Monoclinic YScIn2Al2N6 from first principles

YScIn2Al2N6 was built from ScInAlN3 (Imm2; itself made from ScN by substitution) by replacing 50% of the Sc by Y in an ordered pattern.

How was it computed?
Structure relaxed by PBE in the program VASP. Also run on that structure: the hybrid HSE06 (VASP). Relaxed separately: the machine-learned potential PET-OMAD-S.

Computing times, on virtual CPUs of a shared server
Method | k-points | One run
PBE (VASP) | 6×6×5 | 5 min on 2 CPUs
rSCAN (VASP) | 6×6×5 | 7.7 min on 4 CPUs
HSE06 (VASP) | 3×3×3 | 14 min on 8 CPUs
PET-OMAD-S | n/a | under 1 s on 1 CPU
One run is the wall time to compute the 12-atom cell from scratch, at fixed geometry with those k-points, plus any analysis of its bands, orbitals and charges, which differs between methods.

A machine-learned potential finds that this structure, once disturbed, distorts and gains at least 8 meV per atom.

Where are the atoms?
{"space_group": "C2 (No. 5)", "abc_angstrom": [5.612, 9.529, 5.602], "angles": [90, 110.93, 90], "sites": [["N", "4c", 0.2637, 0.4823, 0.2596], ["N", "4c", 0.2327, 0.3315, 0.7574], ["N", "4c", 0.2495, 0.1883, 0.2614], ["Al", "2b", 0, 0.8361, 0.5], ["Al", "2a", 0, 0.3286, 0], ["Y", "2a", 0, 0.662, 0], ["Sc", "2b", 0, 0.1722, 0.5], ["In", "2b", 0, 0.4996, 0.5], ["In", "2a", 0, 0.9971, 0]]}

What does the calculation predict?
Property | Method and value
Band gap (eV) | PBE gives 1.53, HSE06 gives 2.67
Formation energy (eV/atom) | PBE gives −0.748, PET-OMAD-S gives −0.916
Volume per atom (Å³) | PBE gives 11.66, PET-OMAD-S gives 11.27
Harmonic-mean electron mass (m_e) | PBE gives 0.186

In PBE the gap is direct in this ordered cell; the valence edge is mainly N p.

What is known of its stability?
At 0 K, PET-OMAD-S finds it unstable, with imaginary vibration at the zone centre (down to 166i cm⁻¹).